Relaxed structures: CdZnSn2O6

Biaxial strain was applied to CdZnSn2O6 in the (0001) plane. Positive strain is tensile. The atoms and the rest of the lattice relaxed, so that the only stress is the imposed one.

CdZnSn2O6 (R3), -1% biaxial strain in the (0001) plane, relaxed in PBE (VASP):
{"group": "R3", "cell": {"a": 5.424, "c": 14.839}, "sites": [["Cd", "3a", 0, 0, 0.6319], ["O", "9b", 0.002, 0.6908, 0.7554], ["O", "9b", 0.063, 0.3578, 0.9135], ["Sn", "3a", 0, 0, 0.1514], ["Sn", "3a", 0, 0, 0.8461], ["Zn", "3a", 0, 0, 0.3641]]}

CdZnSn2O6 (R3), -0.5% biaxial strain in the (0001) plane, relaxed in PBE (VASP):
{"group": "R3", "cell": {"a": 5.451, "c": 14.77}, "sites": [["Cd", "3a", 0, 0, 0.3689], ["O", "9b", 0.0244, 0.669, 0.9113], ["O", "9b", 0.0244, 0.3963, 0.4199], ["Sn", "3a", 0, 0, 0.1537], ["Sn", "3a", 0, 0, 0.8487], ["Zn", "3a", 0, 0, 0.6351]]}

CdZnSn2O6 (R3), +0.5% biaxial strain in the (0001) plane, relaxed in PBE (VASP):
{"group": "R3", "cell": {"a": 5.506, "c": 14.638}, "sites": [["Cd", "3a", 0, 0, 0.6296], ["O", "9b", 0.0028, 0.6913, 0.7553], ["O", "9b", 0.0625, 0.3576, 0.9134], ["Sn", "3a", 0, 0, 0.1512], ["Sn", "3a", 0, 0, 0.8465], ["Zn", "3a", 0, 0, 0.3666]]}

CdZnSn2O6 (R3), +1% biaxial strain in the (0001) plane, relaxed in PBE (VASP):
{"group": "R3", "cell": {"a": 5.533, "c": 14.573}, "sites": [["Cd", "3a", 0, 0, 0.3712], ["O", "9b", 0.0241, 0.3956, 0.42], ["O", "9b", 0.0248, 0.6697, 0.9114], ["Sn", "3a", 0, 0, 0.1533], ["Sn", "3a", 0, 0, 0.8488], ["Zn", "3a", 0, 0, 0.6326]]}

CdZnSn2O6 (R3), +1% biaxial strain in the (0001) plane, other dimensions held, relaxed in PBE (VASP):
{"group": "R3", "cell": {"a": 5.533, "c": 14.703}, "sites": [["Cd", "3a", 0, 0, 0.3705], ["O", "9b", 0.0237, 0.3949, 0.4206], ["O", "9b", 0.0249, 0.6701, 0.9113], ["Sn", "3a", 0, 0, 0.1537], ["Sn", "3a", 0, 0, 0.8483], ["Zn", "3a", 0, 0, 0.6319]]}
